Relaxed structures: CoNi2Cu2Al5

Films of CoNi2Cu2Al5 with (110) faces were cut to different thicknesses. Each has the bulk's composition, and bare surfaces. The in-plane lattice was held at the bulk's, and all atoms relaxed.

The (110) surface of CoNi2Cu2Al5 (P4mm), 4.1 Å film, spin-polarized, relaxed in r2SCAN:
20
Lattice="14.2958 0 0 0 4.1204 0 0 0 15.0468" pbc="T T F"
Al 9.89 0 6.416
Al 1.549 0 6.482
Al 4.33 0 6.505
Al 7.134 0 6.453
Al 12.833 0 6.522
Cu 0.077 2.06 6.474
Co 2.918 2.06 6.492
Cu 11.313 2.06 6.47
Ni 5.752 2.06 6.575
Ni 8.535 2.06 6.594
Ni 5.752 0 8.471
Ni 8.535 0 8.453
Al 4.33 2.06 8.542
Al 12.833 2.06 8.525
Cu 0.077 0 8.573
Co 2.918 0 8.554
Cu 11.313 0 8.577
Al 1.549 2.06 8.565
Al 7.134 2.06 8.594
Al 9.89 2.06 8.631

The (110) surface of CoNi2Cu2Al5 (P4mm), 4.1 Å film, spin-polarized, relaxed in PBEsol:
20
Lattice="14.4222 0 0 0 4.093 0 0 0 15.0468" pbc="T T F"
Al 1.658 0 6.437
Al 7.159 0 6.429
Al 9.913 0 6.388
Al 4.361 0 6.455
Al 12.964 0 6.547
Cu 11.346 2.046 6.54
Cu 0.185 2.046 6.552
Co 2.991 2.046 6.564
Ni 5.768 2.046 6.591
Ni 8.554 2.046 6.607
Ni 8.554 0 8.44
Cu 0.185 0 8.495
Co 2.991 0 8.483
Ni 5.768 0 8.456
Cu 11.346 0 8.507
Al 12.964 2.046 8.5
Al 1.658 2.046 8.61
Al 4.361 2.046 8.592
Al 7.159 2.046 8.618
Al 9.913 2.046 8.659

The (110) surface of CoNi2Cu2Al5 (P4mm), 6.1 Å film, spin-polarized, relaxed in r2SCAN:
30
Lattice="14.2958 0 0 0 4.1204 0 0 0 17.0936" pbc="T T F"
Al 1.517 0 6.444
Al 7.134 0 6.426
Al 9.913 0 6.413
Al 12.854 0 6.369
Al 4.313 0 6.488
Cu 0.04 2.06 6.464
Co 2.91 2.06 6.536
Cu 11.388 2.06 6.468
Ni 5.741 2.06 6.628
Ni 8.52 2.06 6.616
Cu 0.028 0 8.547
Co 2.856 0 8.547
Ni 5.731 0 8.547
Ni 8.558 0 8.547
Cu 11.418 0 8.547
Al 1.542 2.06 8.547
Al 4.265 2.06 8.547
Al 7.131 2.06 8.547
Al 9.938 2.06 8.547
Al 12.865 2.06 8.547
Ni 5.741 2.06 10.466
Ni 8.52 2.06 10.477
Al 1.517 0 10.65
Al 4.313 0 10.606
Cu 0.04 2.06 10.63
Co 2.91 2.06 10.557
Cu 11.388 2.06 10.626
Al 7.134 0 10.668
Al 9.913 0 10.68
Al 12.854 0 10.725

The (110) surface of CoNi2Cu2Al5 (P4mm), 6.1 Å film, spin-polarized, relaxed in PBEsol:
30
Lattice="14.4222 0 0 0 4.093 0 0 0 17.0936" pbc="T T F"
Al 1.582 0 6.411
Al 7.171 0 6.43
Al 9.986 0 6.407
Al 12.991 0 6.375
Al 4.323 0 6.458
Cu 0.097 2.046 6.487
Cu 11.485 2.046 6.5
Co 2.937 2.046 6.61
Ni 5.757 2.046 6.636
Ni 8.57 2.046 6.624
Cu 0.063 0 8.547
Co 2.896 0 8.547
Ni 5.756 0 8.547
Ni 8.625 0 8.547
Cu 11.511 0 8.547
Al 1.573 2.046 8.547
Al 4.302 2.046 8.547
Al 7.171 2.046 8.547
Al 10.007 2.046 8.547
Al 12.997 2.046 8.547
Co 2.937 2.046 10.483
Ni 5.757 2.046 10.458
Ni 8.57 2.046 10.469
Al 4.323 0 10.636
Cu 0.097 2.046 10.606
Cu 11.485 2.046 10.594
Al 1.582 0 10.683
Al 7.171 0 10.664
Al 9.986 0 10.687
Al 12.991 0 10.719

The (110) surface of CoNi2Cu2Al5 (P4mm), 8.2 Å film, spin-polarized, relaxed in r2SCAN:
40
Lattice="14.2958 0 0 0 4.1204 0 0 0 19.1405" pbc="T T F"
Al 1.526 0 6.445
Al 7.123 0 6.448
Al 9.903 0 6.408
Al 12.854 0 6.362
Cu 0.083 2.06 6.374
Cu 11.346 2.06 6.386
Al 4.32 0 6.492
Co 2.915 2.06 6.528
Ni 5.729 2.06 6.627
Ni 8.521 2.06 6.603
Al 12.873 2.06 8.393
Al 1.547 2.06 8.503
Al 4.264 2.06 8.545
Al 7.128 2.06 8.547
Al 9.931 2.06 8.506
Cu 0.019 0 8.601
Co 2.862 0 8.566
Ni 5.72 0 8.584
Ni 8.558 0 8.57
Cu 11.441 0 8.603
Cu 0.019 2.06 10.539
Cu 11.441 2.06 10.537
Al 1.547 0 10.637
Al 4.264 0 10.596
Al 7.128 0 10.593
Al 9.931 0 10.634
Co 2.862 2.06 10.574
Ni 5.72 2.06 10.556
Ni 8.558 2.06 10.57
Al 12.873 0 10.747
Ni 5.729 0 12.513
Ni 8.521 0 12.537
Co 2.915 0 12.613
Al 4.32 2.06 12.649
Al 1.526 2.06 12.696
Al 7.123 2.06 12.692
Al 9.903 2.06 12.733
Cu 0.083 0 12.766
Cu 11.346 0 12.755
Al 12.854 2.06 12.778

The (110) surface of CoNi2Cu2Al5 (P4mm), 8.2 Å film, spin-polarized, relaxed in PBEsol:
40
Lattice="14.4222 0 0 0 4.093 0 0 0 19.1405" pbc="T T F"
Al 1.615 0 6.399
Al 9.973 0 6.399
Al 12.987 0 6.355
Cu 0.138 2.046 6.446
Cu 11.441 2.046 6.431
Al 4.325 0 6.45
Al 7.156 0 6.457
Co 2.946 2.046 6.643
Ni 8.575 2.046 6.622
Ni 5.743 2.046 6.651
Al 12.99 2.046 8.424
Al 1.566 2.046 8.541
Al 10.005 2.046 8.522
Cu 0.025 0 8.561
Co 2.899 0 8.58
Ni 5.761 0 8.576
Ni 8.632 0 8.555
Cu 11.533 0 8.589
Al 4.308 2.046 8.571
Al 7.182 2.046 8.564
Al 1.566 0 10.599
Al 4.308 0 10.569
Al 7.182 0 10.576
Al 10.005 0 10.618
Cu 0.025 2.046 10.579
Co 2.899 2.046 10.56
Ni 5.761 2.046 10.565
Ni 8.632 2.046 10.586
Cu 11.533 2.046 10.551
Al 12.99 0 10.717
Co 2.946 0 12.497
Ni 5.743 0 12.489
Ni 8.575 0 12.518
Cu 0.138 0 12.695
Cu 11.441 0 12.71
Al 1.615 2.046 12.741
Al 4.325 2.046 12.69
Al 7.156 2.046 12.684
Al 9.973 2.046 12.741
Al 12.987 2.046 12.785
